Relaxed structures: FeCo4Ni3

Films of FeCo4Ni3 with (11-20) faces were cut to different thicknesses. Each has the bulk's composition, and bare surfaces. The in-plane lattice was held at the bulk's, and all atoms relaxed.

FeCo4Ni3 (R3m), spin-polarized, relaxed in r2SCAN:
{"group": "R3m", "cell": {"a": 2.473, "c": 48.893}, "sites": [["Co", "3a", 0, 0, 0.1256], ["Co", "3a", 0, 0, 0.6247], ["Co", "3a", 0, 0, 0.8751], ["Co", "3a", 0, 0, 0.9988], ["Fe", "3a", 0, 0, 0.3753], ["Ni", "3a", 0, 0, 0.2497], ["Ni", "3a", 0, 0, 0.5003], ["Ni", "3a", 0, 0, 0.7506]]}

The (11-20) surface of FeCo4Ni3 (R3m), 3.7 Å film, spin-polarized, relaxed in PBEsol:
24
Lattice="16.1946 0 0 -0.3707 4.2276 0 0 0 15.4502" pbc="T T F"
Fe 14.121 0.538 6.55
Ni 3.969 1.052 6.576
Co 9.96 1.576 6.609
Co -0.152 2.139 6.615
Co 5.844 2.637 6.604
Ni 11.833 3.155 6.576
Co 1.71 3.694 6.605
Ni 7.717 4.223 6.579
Co 0.054 0.011 7.725
Co 6.022 0.527 7.725
Ni 12.028 1.039 7.725
Co 1.914 1.611 7.725
Ni 7.9 2.109 7.725
Fe 13.913 2.662 7.725
Ni 3.799 3.16 7.725
Co 9.779 3.697 7.725
Co 9.96 1.576 8.841
Co -0.152 2.139 8.835
Co 5.844 2.637 8.846
Co 1.71 3.694 8.845
Fe 14.121 0.538 8.9
Ni 3.969 1.052 8.875
Ni 11.833 3.155 8.874
Ni 7.717 4.223 8.871

The (11-20) surface of FeCo4Ni3 (R3m), 3.7 Å film, spin-polarized, relaxed in r2SCAN:
24
Lattice="16.3604 0.0011 0 -0.3742 4.2677 0 0 0 15.4502" pbc="T T F"
Fe 14.282 0.471 6.485
Ni 4.021 1.053 6.586
Co 10.075 1.545 6.599
Co 16.135 2.293 6.607
Co 5.919 2.642 6.59
Ni 11.948 3.131 6.582
Co 1.711 3.793 6.623
Ni 7.796 4.243 6.583
Co 0 0.192 7.725
Co 6.108 0.516 7.725
Ni 12.198 0.984 7.725
Co 1.98 1.682 7.725
Ni 8.001 2.118 7.725
Fe 14.033 2.639 7.725
Ni 3.854 3.187 7.725
Co 9.88 3.7 7.725
Co 16.135 2.293 8.843
Co 1.711 3.793 8.827
Ni 4.021 1.053 8.864
Co 10.075 1.545 8.851
Co 5.919 2.642 8.861
Ni 11.948 3.131 8.869
Ni 7.796 4.243 8.867
Fe 14.282 0.471 8.965

The (11-20) surface of FeCo4Ni3 (R3m), 4.9 Å film, spin-polarized, relaxed in PBEsol:
32
Lattice="16.1946 0 0 -0.3707 4.2276 0 0 0 16.6753" pbc="T T F"
Fe 14.143 0.508 6.461
Ni 3.951 1.082 6.605
Co 9.987 1.527 6.649
Co -0.19 2.212 6.641
Ni 11.857 3.109 6.594
Co 1.697 3.748 6.644
Ni 7.733 4.201 6.605
Co 5.839 2.638 6.653
Ni 12.081 0.991 7.647
Co -0.005 0.086 7.656
Co 6.028 0.527 7.676
Co 1.858 1.633 7.679
Ni 7.916 2.088 7.662
Fe 13.919 2.627 7.672
Ni 3.775 3.195 7.663
Co 9.807 3.649 7.682
Fe 14.104 0.513 9.003
Ni 3.96 1.081 9.012
Co 9.992 1.535 8.993
Co -0.19 2.2 9.019
Co 5.843 2.641 9
Ni 11.896 3.105 9.028
Co 1.672 3.747 8.996
Ni 7.731 4.202 9.014
Co -0.005 0.098 10.034
Co 6.025 0.524 10.022
Co 1.882 1.634 10.031
Co 9.802 3.64 10.026
Ni 12.043 0.996 10.081
Ni 7.918 2.087 10.07
Ni 3.766 3.195 10.07
Fe 13.958 2.622 10.214

The (11-20) surface of FeCo4Ni3 (R3m), 4.9 Å film, spin-polarized, relaxed in r2SCAN:
32
Lattice="16.3604 0.0011 0 -0.3742 4.2677 0 0 0 16.6753" pbc="T T F"
Fe 14.331 0.281 6.326
Co 16.099 2.391 6.473
Ni 3.949 1.21 6.643
Ni 12.02 2.951 6.618
Ni 7.817 4.202 6.631
Co 10.123 1.437 6.666
Co 5.899 2.696 6.665
Co 1.647 3.999 6.661
Co 16.282 0.284 7.59
Ni 12.279 0.81 7.598
Ni 8.024 2.074 7.642
Ni 3.787 3.334 7.639
Co 6.084 0.577 7.661
Co 1.829 1.888 7.679
Fe 14.129 2.423 7.653
Co 9.949 3.595 7.672
Fe 14.316 0.289 9.022
Ni 3.974 1.2 9.036
Co 10.136 1.462 9.003
Co 5.897 2.711 9.014
Co 1.642 4.022 8.996
Ni 7.837 4.208 9.034
Co 16.094 2.418 9.086
Ni 12.092 2.944 9.077
Co 6.086 0.562 10.01
Co 1.834 1.865 10.014
Ni 8.004 2.068 10.044
Ni 3.762 3.343 10.032
Co 9.936 3.571 10.009
Ni 12.207 0.817 10.057
Co 16.286 0.257 10.202
Fe 14.144 2.415 10.35

The (11-20) surface of FeCo4Ni3 (R3m), 6.1 Å film, spin-polarized, relaxed in PBEsol:
40
Lattice="16.1946 0 0 -0.3707 4.2276 0 0 0 17.9003" pbc="T T F"
Fe 14.132 0.525 6.478
Ni 3.962 1.064 6.597
Co 9.972 1.56 6.64
Co -0.163 2.152 6.616
Co 5.837 2.642 6.635
Ni 11.845 3.136 6.59
Co 1.704 3.719 6.62
Ni 7.721 4.22 6.601
Co 0.027 0.038 7.682
Co 6.02 0.526 7.699
Ni 12.064 1.017 7.675
Co 1.878 1.62 7.68
Ni 7.904 2.107 7.67
Fe 13.934 2.647 7.651
Ni 3.773 3.173 7.673
Co 9.786 3.679 7.698
Fe 14.123 0.529 8.95
Ni 3.956 1.064 8.95
Co 9.987 1.565 8.95
Co -0.157 2.152 8.95
Co 5.842 2.639 8.95
Ni 11.869 3.136 8.95
Co 1.669 3.708 8.95
Ni 7.723 4.221 8.95
Co 0.027 0.038 10.218
Co 6.02 0.526 10.201
Ni 12.064 1.017 10.225
Co 1.878 1.62 10.22
Ni 7.904 2.107 10.23
Fe 13.934 2.647 10.25
Ni 3.773 3.173 10.228
Co 9.786 3.679 10.202
Ni 3.962 1.064 11.303
Co 9.972 1.56 11.26
Co -0.163 2.152 11.284
Co 5.837 2.642 11.265
Ni 11.845 3.136 11.31
Co 1.704 3.719 11.28
Ni 7.721 4.22 11.299
Fe 14.132 0.525 11.423

The (11-20) surface of FeCo4Ni3 (R3m), 6.1 Å film, spin-polarized, relaxed in r2SCAN:
40
Lattice="16.3604 0.0011 0 -0.3742 4.2677 0 0 0 17.9003" pbc="T T F"
Fe 14.313 0.35 6.325
Co 16.129 2.38 6.515
Ni 3.986 1.169 6.614
Co 10.106 1.459 6.646
Co 5.904 2.689 6.639
Ni 11.985 3.008 6.584
Ni 7.814 4.213 6.618
Co 1.674 3.938 6.653
Co 16.298 0.272 7.61
Fe 14.093 2.506 7.606
Co 6.082 0.552 7.697
Ni 12.253 0.858 7.65
Co 1.903 1.8 7.705
Ni 8.005 2.079 7.679
Ni 3.795 3.301 7.673
Co 9.917 3.596 7.696
Fe 14.298 0.355 8.95
Ni 3.982 1.168 8.95
Co 10.124 1.46 8.95
Co -0.205 2.378 8.95
Co 5.896 2.687 8.95
Ni 12.018 3.005 8.95
Co 1.633 3.909 8.95
Ni 7.817 4.209 8.95
Co 6.082 0.552 10.203
Co 1.903 1.8 10.195
Ni 8.005 2.079 10.222
Ni 3.795 3.301 10.228
Co 9.917 3.596 10.204
Co 16.298 0.272 10.291
Ni 12.253 0.858 10.25
Fe 14.093 2.506 10.294
Co 1.674 3.938 11.248
Ni 3.986 1.169 11.287
Co 10.106 1.459 11.254
Co 5.904 2.689 11.261
Ni 11.985 3.008 11.316
Ni 7.814 4.213 11.282
Co 16.129 2.38 11.385
Fe 14.313 0.35 11.575
